Crystal record: PdNi2AgIn2 (Cmmm)

The starting structure is that of NiIn (P6/mmm), with 1/3 of the Ni replaced by Ag and 1/3 of the In replaced by Pd in one ordered arrangement.

The geometry is from r2SCAN (VASP, 500 eV cutoff) under symmetry constraints. Single-point runs followed with the hybrid HSE06 (VASP). Values from PBEsol (VASP) and the machine-learned potential PET-OMat-S follow a separate relaxation.

Computing times, on virtual CPUs of a shared Intel Xeon server
Method | k-points | One run
r2SCAN (VASP) | 8×8×9 | not given
r2SCAN (GPAW) | 8×8×9 | 5.8 min on 8 CPUs
PBEsol (VASP) | 8×8×9 | not given
LAK (VASP) | 8×8×9 | not given
MS0 (VASP) | 8×8×9 | not given
HSE06 (VASP) | 6×6×8 | not given
PET-OMat-S | n/a | under 1 s on 1 CPU
One run is the wall time to compute the 6-atom cell from scratch, at fixed geometry with those k-points, plus any analysis of its bands, orbitals and charges, which differs between methods. HSE06 (VASP) takes its exact exchange from every second k-point along each axis.

The properties listed below are for a state with no moment on Ni. HSE06 tends to make a metal's bands too wide and its moments too large, so a GGA is often nearer to measurement. The density of states is a broadened average over interpolated bands, and can be 20% or more from the value at the Fermi level itself.

The crystal is orthorhombic (Cmmm). Its primitive cell in POSCAR format:
PdNi2AgIn2
1.0
2.7452 -4.5201 0
2.7452 4.5201 0
0 0 4.3179
Ni Pd Ag In
2 1 1 2
Direct
0 0.5 0
0.5 0 0
0 0 0
0.5 0.5 0
0.8109 0.1891 0.5
0.1891 0.8109 0.5

At 0 K, PET-OMat-S finds a vibration that is very soft or unstable.

Property | r2SCAN | HSE06 | PBEsol | PET-OMat-S
Formation energy (eV/atom) | −0.071 | n/a | −0.054 | −0.070
Volume per atom (Å³) | 17.86 | n/a | 17.47 | 18.41
Bulk modulus (GPa) | n/a | n/a | n/a | 96
Density of states at E_F (states/eV per atom) | 0.55 | 0.31 | 0.61 | n/a

It has no band gap in r2SCAN. It has none in HSE06 either.